Monoclinic In3BN2Sb2 from first principles

In3BN2Sb2 was modelled from Ga3BN2As2 (Pm; itself made from GaN by substitution) by replacing As by Sb, then replacing Ga by In.

Structure relaxed by r2SCAN+D3(BJ) in our DFT code. Relaxed separately: the hybrid HSE06+D3(BJ) (our DFT code) and rVV10 (our DFT code).

Computing times, on virtual CPUs of a shared Intel Xeon server
Method | k-points | One run
r2SCAN+D3(BJ) (our DFT code) | 8×14×4 | 2.5 min on 8 CPUs
r2SCAN+D3(BJ) (VASP) | 8×14×4 | not given
rVV10 (our DFT code) | 8×14×4 | 2.2 min on 6 CPUs
r2SCAN+D4+SOC (our DFT code) | 8×14×4 | 6.8 min on 8 CPUs
sX-LDA (VASP) | 6×12×4 | not given
HSE06+D3(BJ) (our DFT code) | 7×11×3 | 9.3 min on 16 CPUs
One run is the wall time to compute the 8-atom cell from scratch, at fixed geometry with those k-points, plus any analysis of its bands, orbitals and charges, which differs between methods. sX-LDA (VASP) takes its exact exchange from every second k-point along each axis.

An atom moved by 1.3 Å as the cell relaxed, so its bonds may not be those that it was built with. HSE06+D3(BJ) (our DFT code): In tests on layered crystals, this functional made a layer's own lattice about 1% too small, and put the layers about 3% too close. HSE06+D3(BJ) tends to make a metal's bands too wide and its moments too large, so a GGA is often nearer to measurement. The density of states is a broadened average over interpolated bands, and can be 20% or more from the value at the Fermi level itself.

Property | r2SCAN+D3(BJ) | HSE06+D3(BJ) | rVV10
Formation energy (eV/atom) | −0.051 | 0.037 | 0.043
Volume per atom (Å³) | 20.61 | 19.62 | 21.96
Density of states at E_F (states/eV per atom) | 0.15 | 0.14 | 0.20

It has no band gap in r2SCAN+D3(BJ), and the states at the Fermi level are mainly Sb p and In p. It has none in sX-LDA or HSE06+D3(BJ) either.

Monoclinic, Pm (No. 6), with a = 5.497 Å, b = 2.924 Å, c = 10.303 Å, β = 95.3°
B 1a (0.941, 0, 0.7271)
N 1b (0.064, 1/2, 0.7381), 1a (0.676, 0, 0.6941)
In 1b (0.457, 1/2, 0.7784), 1b (0.071, 1/2, 0.1332), 1a (0.624, 0, 0.4771)
Sb 1b (0.556, 1/2, 0.0543), 1a (0.110, 0, 0.3976)